Relaxed structures: MgSiN2

Films of MgSiN2 with (11-20) faces were cut to different thicknesses. Each has the bulk's composition, and bare surfaces. The in-plane lattice was held at the bulk's, and all atoms relaxed.

The (11-20) surface of MgSiN2 (R-3m), 4.2 Å film, relaxed in r2SCAN (VASP):
12
Lattice="5.1082 -0.0029 0 -1.5613 4.64 0 0 0 15.8312" pbc="T T F"
Mg -0.781 2.32 6.363
N 1.19 1.07 6.492
N 2.357 3.567 6.492
Si 2.554 -0.001 6.711
Mg 0 0 7.916
N 3.325 1.23 7.916
Si 1.773 2.319 7.916
N 0.222 3.407 7.916
Si 2.554 -0.001 9.121
N 1.19 1.07 9.339
N 2.357 3.567 9.339
Mg -0.781 2.32 9.469

The (11-20) surface of MgSiN2 (R-3m), 4.2 Å film, relaxed in PBEsol (Quantum ESPRESSO):
12
Lattice="5.1292 0.0013 0 -1.5639 4.6477 0 0 0 15.8312" pbc="T T F"
Mg -0.782 2.324 6.353
N 1.197 1.08 6.49
N 2.368 3.569 6.49
Si 2.565 0.001 6.705
Mg 0 0 7.916
N 3.338 1.237 7.916
Si 1.783 2.324 7.916
N 0.227 3.412 7.916
Si 2.565 0.001 9.126
N 1.197 1.08 9.341
N 2.368 3.569 9.341
Mg -0.782 2.324 9.478

The (11-20) surface of MgSiN2 (R-3m), 5.7 Å film, relaxed in r2SCAN (VASP):
16
Lattice="5.1082 -0.0029 0 -1.5613 4.64 0 0 0 17.2468" pbc="T T F"
Mg -0.781 2.32 6.191
N 1.141 0.952 6.305
N 2.406 3.685 6.305
Si 2.554 -0.001 6.841
Si 1.773 2.319 7.14
N 3.247 1.378 7.672
N 0.3 3.259 7.672
Mg 0 0 7.876
Mg -0.781 2.32 9.371
N 1.081 0.939 9.575
N 2.466 3.698 9.575
Si 2.554 -0.001 10.107
Si 1.773 2.319 10.406
N 3.187 1.365 10.942
N 0.36 3.272 10.942
Mg 0 0 11.056

The (11-20) surface of MgSiN2 (R-3m), 5.7 Å film, relaxed in PBEsol (Quantum ESPRESSO):
16
Lattice="5.1292 0.0013 0 -1.5639 4.6477 0 0 0 17.2468" pbc="T T F"
Mg -0.782 2.324 6.199
N 1.147 0.961 6.321
N 2.419 3.688 6.321
Si 2.565 0.001 6.846
Si 1.783 2.324 7.186
N 3.267 1.377 7.692
N 0.298 3.272 7.692
Mg 0 0 7.875
Mg -0.782 2.324 9.372
N 1.08 0.948 9.555
N 2.485 3.701 9.555
Si 2.565 0.001 10.061
Si 1.783 2.324 10.401
N 3.201 1.364 10.926
N 0.365 3.285 10.926
Mg 0 0 11.048

The (11-20) surface of MgSiN2 (R-3m), 7.1 Å film, relaxed in r2SCAN (VASP):
20
Lattice="5.1082 -0.0029 0 -1.5613 4.64 0 0 0 18.6624" pbc="T T F"
Mg -0.781 2.32 6.351
N 1.173 1.083 6.497
N 2.374 3.554 6.497
Si 2.554 -0.001 6.779
Mg 0 0 7.836
Si 1.773 2.319 7.791
N 3.31 1.186 7.891
N 0.237 3.451 7.891
Si 2.554 -0.001 9.331
N 1.121 1.17 9.331
Mg -0.781 2.32 9.331
N 2.425 3.467 9.331
Mg 0 0 10.826
N 3.31 1.186 10.771
N 0.237 3.451 10.771
Si 1.773 2.319 10.871
Si 2.554 -0.001 11.884
N 1.173 1.083 12.165
N 2.374 3.554 12.165
Mg -0.781 2.32 12.311

The (11-20) surface of MgSiN2 (R-3m), 7.1 Å film, relaxed in PBEsol (Quantum ESPRESSO):
20
Lattice="5.1292 0.0013 0 -1.5639 4.6477 0 0 0 18.6624" pbc="T T F"
Mg -0.782 2.324 6.343
N 1.178 1.09 6.496
N 2.387 3.559 6.496
Si 2.565 0.001 6.771
Mg 0 0 7.835
Si 1.783 2.324 7.797
N 3.322 1.192 7.893
N 0.243 3.457 7.893
Si 2.565 0.001 9.331
N 1.131 1.177 9.331
Mg -0.782 2.324 9.331
N 2.435 3.472 9.331
Mg 0 0 10.828
N 3.322 1.192 10.77
N 0.243 3.457 10.77
Si 1.783 2.324 10.865
Si 2.565 0.001 11.891
N 1.178 1.09 12.166
N 2.387 3.559 12.166
Mg -0.782 2.324 12.32

The (11-20) surface of MgSiN2 (R-3m), 8.5 Å film, relaxed in r2SCAN (VASP):
24
Lattice="5.1082 -0.0029 0 -1.5613 4.64 0 0 0 20.078" pbc="T T F"
Mg -0.781 2.32 5.96
N 1.141 0.952 6.086
N 2.406 3.685 6.086
Si 2.554 -0.001 6.617
Si 1.773 2.319 6.921
N 3.251 1.378 7.444
N 0.295 3.259 7.444
Mg 0 0 7.669
Mg -0.781 2.32 9.103
N 1.105 0.931 9.366
N 2.442 3.706 9.366
Si 2.554 -0.001 9.879
Si 1.773 2.319 10.199
N 3.222 1.386 10.712
N 0.325 3.251 10.712
Mg 0 0 10.975
Mg -0.781 2.32 12.409
N 1.076 0.939 12.634
N 2.471 3.698 12.634
Si 2.554 -0.001 13.157
Si 1.773 2.319 13.461
N 3.187 1.365 13.992
N 0.36 3.272 13.992
Mg 0 0 14.118

The (11-20) surface of MgSiN2 (R-3m), 8.5 Å film, relaxed in PBEsol (Quantum ESPRESSO):
24
Lattice="5.1292 0.0013 0 -1.5639 4.6477 0 0 0 20.078" pbc="T T F"
Mg -0.782 2.324 5.993
N 1.147 0.965 6.13
N 2.418 3.684 6.13
Si 2.565 0.001 6.644
Si 1.783 2.324 7.005
N 3.275 1.373 7.489
N 0.29 3.276 7.489
Mg 0 0 7.688
Mg -0.782 2.324 9.122
N 1.107 0.952 9.363
N 2.458 3.697 9.363
Si 2.565 0.001 9.836
Si 1.783 2.324 10.242
N 3.24 1.373 10.715
N 0.325 3.276 10.715
Mg 0 0 10.956
Mg -0.782 2.324 12.39
N 1.072 0.952 12.589
N 2.493 3.697 12.589
Si 2.565 0.001 13.073
Si 1.783 2.324 13.434
N 3.2 1.36 13.948
N 0.365 3.289 13.948
Mg 0 0 14.085
